Cubic TaNiSi from first principles

This crystal was modelled from MoNiSi (F-43m; itself made from NiSi2 by substitution) by replacing Mo by Ta.

VASP relaxed the cell in LDA, with PBE PAW potentials (Si, Ni, Ta_pv), a 500 eV cutoff, Gaussian smearing of 0.1 eV. A copy was also relaxed with the machine-learned potential PET-OMat-S and PBE (GPAW).

Computing times, on virtual CPUs of a shared server
Method | k-points | One run
LDA (VASP) | 12×12×12 | not given
PBE (GPAW) | 12×12×12 | 63 s on 2 CPUs
r2SCAN (GPAW) | 12×12×12 | 2.9 min on 2 CPUs
PET-OMat-S | n/a | under 1 s on 1 CPU
One run is the wall time to compute the 3-atom cell from scratch, at fixed geometry with those k-points, plus any analysis of its bands, orbitals and charges, which differs between methods.

The density of states is a broadened average over interpolated bands, and can be 20% or more from the value at the Fermi level itself. The properties listed below are for a state with no moment on Ni. The Fermi velocity is from interpolated bands, which at times puts it 10 to 20% too low.

The crystal is cubic (F-43m). Its primitive cell in extended XYZ format, in Å:
3
Lattice="0 2.789 2.789 2.789 0 2.789 2.789 2.789 0" pbc="T T T"
Si 1.394 1.394 1.394
Ni 0 0 0
Ta 4.183 4.183 4.183

At 0 K, PET-OMat-S finds no imaginary vibration in a supercell of 24 atoms.

Property | LDA | PET-OMat-S | PBE
Formation energy (eV/atom) | −0.394 | −0.334 | n/a
Volume per atom (Å³) | 14.46 | 15.09 | 15.20
Bulk modulus (GPa) | n/a | 197 | n/a
Density of states at E_F (states/eV per atom) | 0.71 | n/a | 0.74
Mean Fermi velocity (10⁵ m/s) | 3.9 | n/a | 3.8

It has no band gap in LDA, and the states at the Fermi level are mainly Ta d and Ni d.